LiAg2 (P2/m)

The starting structure is that of Ag (Fm-3m), with 1/3 of the Ag replaced by Li in one ordered arrangement.

We optimised the atoms and lattice with plane-wave PBEsol in VASP, keeping the symmetry. For comparison we relaxed it with the machine-learned potential MACE-MPA-0.

Computing times, on virtual CPUs of a shared server
Method | k-points | One run
PBEsol (VASP) | 8×13×5 | 2.8 min on 1 CPU
MACE-MPA-0 | n/a | under 1 s on 1 CPU
One run is the wall time to compute the 6-atom cell from scratch, at fixed geometry with those k-points, plus any analysis of its bands, orbitals and charges, which differs between methods.

The density of states is a broadened average over interpolated bands, and can be 20% or more from the value at the Fermi level itself.

data_LiAg2
_symmetry_space_group_name_H-M 'P2/m'
_symmetry_Int_Tables_number 10
_cell_length_a 4.847
_cell_length_b 2.834
_cell_length_c 7.056
_cell_angle_alpha 90
_cell_angle_beta 101.46
_cell_angle_gamma 90
loop_
_atom_site_label
_atom_site_fract_x
_atom_site_fract_y
_atom_site_fract_z
Li1 0.2584 0.5 0.3289
Ag1 0.2364 0 0.6573
Ag2 0 0 0
Ag3 0.5 0.5 0

At 0 K, PBEsol finds no imaginary vibration at the zone centre.

Formation energy (eV/atom): PBEsol gives −0.138, MACE-MPA-0 gives −0.158
Volume per atom (Å³): PBEsol gives 15.84, MACE-MPA-0 gives 17.01
Bulk modulus (GPa): PBEsol gives 68, MACE-MPA-0 gives 49
Density of states at E_F (states/eV per atom): PBEsol gives 0.27
Shear modulus (GPa): PBEsol gives 26, MACE-MPA-0 gives 16
Highest phonon at Γ (cm⁻¹): PBEsol gives 349, MACE-MPA-0 gives 321

It has no band gap in PBEsol, and the states at the Fermi level are mainly Ag p and Ag d.